Relaxed structures: HfZr2CN2

Films of HfZr2CN2 with (110) faces were cut to different thicknesses. Each has the bulk's composition, and bare surfaces. The in-plane lattice was held at the bulk's, and all atoms relaxed.

The (110) surface of HfZr2CN2 (I4mm), 4.6 Å film, relaxed in PBE (VASP):
12
Lattice="7.3255 0 0 -1.4479 4.3723 0 0 0 15.3029" pbc="T T F"
C 2.171 0.719 6.426
N 3.72 3.658 6.492
Hf 0.02 0.007 6.595
Zr 4.358 1.443 6.589
N 6.589 2.182 6.601
Zr 1.498 2.922 6.57
Zr 2.222 0.736 8.733
Hf -0.704 2.193 8.708
Zr 3.634 3.629 8.714
N 5.865 4.368 8.702
N 4.444 1.472 8.811
C 1.447 2.905 8.877

The (110) surface of HfZr2CN2 (I4mm), 6.9 Å film, relaxed in PBE (VASP):
18
Lattice="7.3255 0 0 -1.4479 4.3723 0 0 0 17.6058" pbc="T T F"
C 2.171 0.719 6.4
N 6.578 2.178 6.528
N 3.738 3.664 6.46
Zr 4.386 1.452 6.627
Zr 1.472 2.913 6.569
Hf 0.009 0.003 6.654
Zr 2.224 0.736 8.803
N 4.453 1.475 8.803
Hf -0.672 2.203 8.803
C 1.447 2.905 8.803
Zr 3.61 3.621 8.803
N 5.854 4.364 8.803
Hf 0.009 0.003 10.952
Zr 4.386 1.452 10.978
Zr 1.472 2.913 11.037
N 6.578 2.178 11.077
N 3.738 3.664 11.146
C 2.171 0.719 11.206

The (110) surface of HfZr2CN2 (I4mm), 9.2 Å film, relaxed in PBE (VASP):
24
Lattice="7.3255 0 0 -1.4479 4.3723 0 0 0 19.9087" pbc="T T F"
C 2.174 0.72 6.4
N 3.734 3.662 6.515
Zr 4.382 1.451 6.621
N 6.574 2.177 6.575
Zr 1.469 2.913 6.565
Hf 0.014 0.005 6.656
N 4.46 1.477 8.743
C 1.449 2.906 8.736
Zr 2.216 0.734 8.834
N 5.85 4.363 8.754
Hf -0.669 2.204 8.851
Zr 3.613 3.622 8.854
Hf 0.055 0.018 11.058
Zr 4.337 1.436 11.054
Zr 1.492 2.92 11.075
C 2.173 0.72 11.172
N 6.574 2.177 11.155
N 3.736 3.663 11.166
Zr 2.193 0.726 13.344
Hf -0.71 2.191 13.252
Zr 3.658 3.637 13.288
N 5.85 4.363 13.334
N 4.457 1.476 13.394
C 1.45 2.906 13.509
